Er3CoSi3 (C2/m)

The starting structure is Materials Project mp-568196.

VASP relaxed the atoms and the lattice in PBE, with PBE PAW potentials (Si, Co, Er_3), a 520 eV cutoff, Gaussian smearing of 0.1 eV and 7×7×2 k-points along the computed cell's own vectors. The spins are collinear and spin–orbit coupling is left out, so no moment has an orbital part. An atom's moment is the part within a sphere round it, so the atoms' moments needn't add up to the cell's.

Computing times, on virtual CPUs of a shared Intel Xeon server
Method | k-points | Work | Runs | Total CPU time
PBE (VASP) | 7×7×2 | 1 cell of 14 atoms, relaxed | 5 | 5.2 h
A total includes any relaxation, mostly from another method's geometry, and further runs for band edges, spin states, other properties or references, whose cells and meshes can differ.

The 4f electrons of Er are frozen in the core, as in Er³⁺, so no computed moment includes theirs. By Hund's rules the free ion has 9 μB, from spin and orbit together, and a crystal's field can lower that. The PBE formation energy is against the pure elements, each relaxed by the same method, and has no fitted corrections. In a test on known compounds, such values lay typically 0.05 eV per atom from measured enthalpies, and over 0.18 in one case of ten. It doesn't show whether the crystal is stable against other compounds.

The crystal is monoclinic (C2/m). Its 14-atom cell in extended XYZ format, in Å:
14
Lattice="5.1814 -2.0698 0.0032 5.1814 2.0698 0.0032 -4.7956 0 12.449" pbc="T T T"
Si 6.178 0 9.441
Si 6.738 0 5.681
Si -1.17 0 6.774
Si -0.61 0 3.014
Si 0.837 0 0.946
Si 4.731 0 11.51
Co 0.56 0 5.208
Co 5.007 0 7.247
Er -1.08 0 9.606
Er 1.81 0 11.447
Er 3.757 0 1.008
Er 3.616 0 4.727
Er 6.647 0 2.849
Er 1.952 0 7.728

Spin moments in μB, without the 4f electrons of Er, in the same order of atoms:
PBE: 0.00 0.00 0.00 0.00 0.00 0.00 0.00 0.00 0.00 0.00 0.00 0.00 0.00 0.00

Property | Method and value
Net spin moment of the 14-atom cell, without the 4f electrons of Er | PBE gives 0.00 μB
Formation energy | PBE gives −0.798 eV/atom
Volume | PBE gives 19.08 Å³ per atom

In PBE the state given has no atom with a moment of 0.1 μB or more, and no gap or one of under 0.1 eV. Its spins started with sizes of 2.5 μB on Co. The crystal was first relaxed from a start with parallel spins, and two other patterns of signs were then tried at that geometry. Both ended with much the same moments as the first. An order that wasn't tried may lie lower. The relaxation kept the symmetry of the atoms and their starting spins. Any distortions of under 0.02 Å were then averaged out.